Relaxed structures: Ag2HgSnS2Se2

The amount of Au in Ag2HgSnS2Se2 was varied, by putting it in place of one Ag atom in cells of 32 and 16 atoms. In each cell the atoms and the lattice relaxed.

Ag2HgSnS2Se2 (C2), relaxed in HSE06:
{"group": "C2", "cell": {"a": 13.56, "b": 5.879, "c": 5.897, "beta": 115.43}, "sites": [["Ag", "4c", 0.2499, 0.997, 0.2806], ["Hg", "2a", 0, 0.5026, 0], ["S", "4c", 0.1167, 0.2407, 0.376], ["Se", "4c", 0.1269, 0.7631, 0.8637], ["Sn", "2b", 0, 0.0101, 0.5]]}

Ag2HgSnS2Se2 (C2), relaxed in PBEsol:
{"group": "C2", "cell": {"a": 13.236, "b": 5.837, "c": 5.876, "beta": 115.95}, "sites": [["Ag", "4c", 0.2497, 0.9942, 0.2831], ["Hg", "2a", 0, 0.5065, 0], ["S", "4c", 0.121, 0.2436, 0.3756], ["Se", "4c", 0.1328, 0.7608, 0.8702], ["Sn", "2b", 0, 0.0108, 0.5]]}

Ag2HgSnS2Se2 (C2), relaxed in HSEsol+SOC:
{"group": "C2", "cell": {"a": 13.34, "b": 5.794, "c": 5.814, "beta": 115.46}, "sites": [["Ag", "4c", 0.2498, 0.4982, 0.7185], ["Hg", "2a", 0, 0.5007, 0], ["S", "4c", 0.118, 0.2426, 0.3757], ["Se", "4c", 0.1283, 0.7615, 0.8678], ["Sn", "2b", 0, 0.0091, 0.5]]}

Au substituting for Ag in Ag2HgSnS2Se2 (C2), 12.5% Au, relaxed in HSE06:
32
Lattice="2.5882 5.8441 -5.3536 2.5611 -5.8308 -5.3521 -13.5436 -0.0308 -0.0403" pbc="T T T"
S -1.007 -1.453 -8.757
S -7.79 1.436 -8.776
Au -6.068 -0.099 -8.43
Sn -2.878 -2.832 -8.122
Sn 3.878 0.062 -8.061
S 1.992 1.415 -7.377
S -4.814 -1.634 -7.222
Ag -6.936 3.003 -6.92
Ag -6.9 -3.145 -6.795
Ag -0.039 -0.054 -6.85
Se -2.127 -4.292 -6.166
Se -8.855 -1.394 -6.142
Se -2.08 1.545 -6.134
Se -8.85 4.611 -6.06
Hg 2.598 -2.875 -5.605
Hg -4.256 -5.726 -5.451
Hg -10.837 2.98 -5.475
Hg -4.131 0.099 -5.311
Se 0.531 -1.47 -4.658
Se -6.26 1.572 -4.707
Se 0.547 4.432 -4.64
Se -6.387 -4.449 -4.548
Ag -1.561 -2.993 -3.89
Ag -8.269 -0.015 -3.9
Ag -1.548 2.931 -3.903
S -3.583 -1.54 -3.373
S -10.343 1.395 -3.443
Sn -12.208 -0.005 -2.792
Sn -5.502 -2.885 -2.744
S -7.382 -1.52 -2.06
S -0.615 1.348 -2.124
Ag -2.654 -0.071 -1.502

Au substituting for Ag in Ag2HgSnS2Se2 (C2), 12.5% Au, relaxed in PBEsol:
32
Lattice="2.5601 5.8133 -5.3179 2.5546 -5.8033 -5.3096 -13.1942 -0.0063 0.0845" pbc="T T T"
S -0.843 -1.4 -8.634
S -7.469 1.534 -8.61
Au -5.783 -0.046 -8.355
Sn -9.326 0.072 -7.925
S 1.951 1.417 -7.292
S -4.678 -1.64 -7.105
Ag -6.775 3.033 -6.762
Ag -6.637 -3.156 -6.653
Ag 0.053 -0.087 -6.73
Se -1.933 -4.294 -6.043
Se -8.475 -1.372 -5.971
Se -1.901 1.534 -6.018
Se -8.53 4.668 -5.807
Hg 2.6 -2.819 -5.577
Hg -4.083 -5.666 -5.349
Hg -3.984 0.121 -5.266
Hg -10.515 3.013 -5.313
Se -6.114 1.556 -4.654
Se 0.497 -1.511 -4.608
Se 0.506 4.388 -4.617
Se -6.254 -4.454 -4.452
Ag -1.53 -3.017 -3.795
Ag -8.004 -0.026 -3.759
Ag -1.518 2.904 -3.82
S -3.414 -1.501 -3.324
S -9.977 1.416 -3.324
Sn -5.338 -2.851 -2.657
Sn -5.264 2.977 -2.7
Sn -11.86 0.027 -2.643
S -0.64 1.358 -2.1
S -7.243 -1.502 -1.947
Ag -2.545 -0.105 -1.477

Au substituting for Ag in Ag2HgSnS2Se2 (C2), 12.5% Au, relaxed in r2SCAN:
32
Lattice="2.6023 5.8146 -5.378 2.5737 -5.7909 -5.3657 -13.4675 -0.0325 0.0299" pbc="T T T"
S -0.95 -1.392 -8.785
S -7.687 1.444 -8.782
Au -6.019 -0.111 -8.322
Sn -2.811 -2.781 -8.126
Sn -9.564 0.055 -8.056
S 1.999 1.417 -7.367
S -4.752 -1.64 -7.143
Ag -6.891 2.979 -6.937
Ag -6.806 -3.169 -6.779
Ag 0.059 -0.136 -6.843
Se -2.001 -4.272 -6.194
Se -8.726 -1.376 -6.093
Se -1.961 1.538 -6.149
Se -8.714 4.642 -6.007
Hg 2.595 -2.777 -5.695
Hg -4.195 -5.563 -5.473
Hg -10.731 3.056 -5.443
Hg -4.066 0.21 -5.3
Se -6.252 1.578 -4.69
Se 0.5 -1.515 -4.632
Se 0.518 4.375 -4.617
Se -6.376 -4.443 -4.51
Ag -1.613 -3.059 -3.856
Ag -1.596 2.878 -3.868
Ag -8.206 -0.042 -3.812
S -3.541 -1.518 -3.389
S -10.246 1.402 -3.428
Sn -5.459 -2.856 -2.721
Sn -12.11 0.007 -2.748
S -0.63 1.321 -2.132
S -7.35 -1.523 -1.986
Ag -2.574 -0.177 -1.494

Au substituting for Ag in Ag2HgSnS2Se2 (C2), 12.5% Au, relaxed in HSEsol+SOC:
32
Lattice="2.5382 5.7564 -5.2716 2.5277 -5.7454 -5.2645 -13.32 -0.0115 -0.0377" pbc="T T T"
S -0.966 -1.413 -8.616
S -7.651 1.466 -8.638
Au -5.927 -0.051 -8.355
Sn -2.826 -2.793 -7.991
Sn -9.5 0.049 -7.969
S 1.944 1.413 -7.254
S -4.757 -1.598 -7.116
Ag -6.844 2.98 -6.796
Ag -6.782 -3.083 -6.687
Ag -0.027 -0.047 -6.739
Se -2.079 -4.238 -6.045
Se -8.691 -1.363 -6.025
Se -2.039 1.511 -6.02
Se -8.702 4.581 -5.919
Hg 2.568 -2.849 -5.493
Hg -4.176 -5.655 -5.353
Hg -10.659 2.951 -5.384
Hg -4.07 0.078 -5.245
Se -6.163 1.543 -4.659
Se 0.514 -1.46 -4.597
Se 0.526 4.362 -4.59
Se -6.3 -4.399 -4.487
Ag -1.537 -2.94 -3.819
Ag -8.129 0.001 -3.826
Ag -1.525 2.892 -3.842
S -10.153 1.402 -3.394
S -3.511 -1.503 -3.322
Sn -5.415 -2.846 -2.696
Sn -12.005 0.012 -2.741
S -0.623 1.347 -2.09
S -7.282 -1.483 -2.019
Ag -2.608 -0.059 -1.488

Au substituting for Ag in Ag2HgSnS2Se2 (C2), 25% Au, relaxed in HSE06:
16
Lattice="6.755 -2.8452 0.006 4.1963 2.8916 5.4105 -2.6241 -5.7921 5.4344" pbc="T T T"
Au 2.295 -0.091 2.388
Sn 5.495 -2.789 2.605
S 3.601 -1.584 3.582
Ag 1.517 -3.128 4.023
Se 6.268 -4.226 4.574
Hg 4.083 -5.577 5.077
Hg 4.383 0.21 5.43
Se 8.89 -1.31 6.069
Se 2.019 -4.47 6.254
Ag 6.851 -2.886 6.825
S 4.739 -7.198 7.354
S 4.809 -1.471 7.389
Sn 2.926 -2.865 8.024
S 7.73 -4.397 8.667
Ag 5.599 -5.72 9.268
Se 3.739 -4.045 10.13

Au substituting for Ag in Ag2HgSnS2Se2 (C2), 25% Au, relaxed in PBEsol:
16
Lattice="6.5698 -2.8479 -0.0533 4.0201 2.8614 5.2896 -2.5865 -5.766 5.3876" pbc="T T T"
Au 2.242 -0.064 2.275
Sn 5.34 -2.801 2.497
S 3.422 -1.609 3.508
Ag 1.508 -3.199 3.975
Se 6.156 -4.26 4.457
Hg 3.935 -5.522 4.958
Hg 4.198 0.19 5.297
Se 8.519 -1.356 5.835
Se 1.835 -4.522 6.17
Ag 6.588 -2.933 6.666
S 4.581 -7.101 7.188
S 4.669 -1.475 7.239
Sn 2.773 -2.862 7.911
S 7.366 -4.402 8.484
Ag 5.3 -5.69 9.09
Se 3.6 -4.001 10.064

Au substituting for Ag in Ag2HgSnS2Se2 (C2), 25% Au, relaxed in r2SCAN:
16
Lattice="6.7222 -2.8129 -0.0293 4.1469 2.8567 5.4021 -2.6456 -5.7401 5.4761" pbc="T T T"
Au 2.242 -0.101 2.457
Sn 5.443 -2.752 2.577
S 3.565 -1.575 3.637
Ag 1.551 -3.171 4.026
Se 6.257 -4.212 4.532
Hg 4.003 -5.427 5.031
Hg 4.358 0.315 5.447
Se 8.757 -1.316 6.035
Se 1.929 -4.466 6.297
Ag 6.736 -2.921 6.813
S 4.671 -7.129 7.315
S 4.764 -1.447 7.373
Sn 2.872 -2.828 8.039
S 7.614 -4.372 8.666
Ag 5.514 -5.72 9.24
Se 3.735 -3.982 10.153

Au substituting for Ag in Ag2HgSnS2Se2 (C2), 25% Au, relaxed in HSEsol+SOC:
16
Lattice="6.6389 -2.8161 0.0048 4.1151 2.8425 5.3128 -2.5684 -5.7054 5.3387" pbc="T T T"
Au 2.284 -0.055 2.29
Sn 5.4 -2.762 2.548
S 3.514 -1.559 3.511
Ag 1.507 -3.09 3.958
Se 6.178 -4.185 4.501
Hg 4.029 -5.527 5.009
Hg 4.302 0.17 5.328
Se 8.725 -1.325 5.928
Se 1.963 -4.437 6.143
Ag 6.731 -2.86 6.706
S 4.669 -7.06 7.207
S 4.743 -1.453 7.259
Sn 2.872 -2.838 7.893
S 7.575 -4.341 8.518
Ag 5.493 -5.641 9.108
Se 3.684 -3.986 9.999
